Relaxed structures: Ir2Co3Rh

In Ir2Co3Rh, every Ir atom was replaced by Ru or Pt. Each began in the structure of Ir2Co3Rh, and the atoms and the lattice relaxed within its symmetry.

Ru2Co3Rh (Pmm2), spin-polarized, relaxed in PBEsol (VASP):
{"group": "Pmm2", "cell": {"a": 2.603, "b": 3.584, "c": 7.662}, "sites": [["Co", "1a", 0, 0, 0.0065], ["Co", "1d", 0.5, 0.5, 0.1609], ["Co", "1d", 0.5, 0.5, 0.4975], ["Rh", "1a", 0, 0, 0.3299], ["Ru", "1a", 0, 0, 0.6663], ["Ru", "1d", 0.5, 0.5, 0.839]]}

Pt2Co3Rh (Pmm2), spin-polarized, relaxed in PBEsol (VASP):
{"group": "Pmm2", "cell": {"a": 2.637, "b": 3.619, "c": 7.998}, "sites": [["Co", "1a", 0, 0, 0.0148], ["Co", "1d", 0.5, 0.5, 0.1685], ["Co", "1d", 0.5, 0.5, 0.4861], ["Pt", "1a", 0, 0, 0.6549], ["Pt", "1d", 0.5, 0.5, 0.8524], ["Rh", "1a", 0, 0, 0.3233]]}
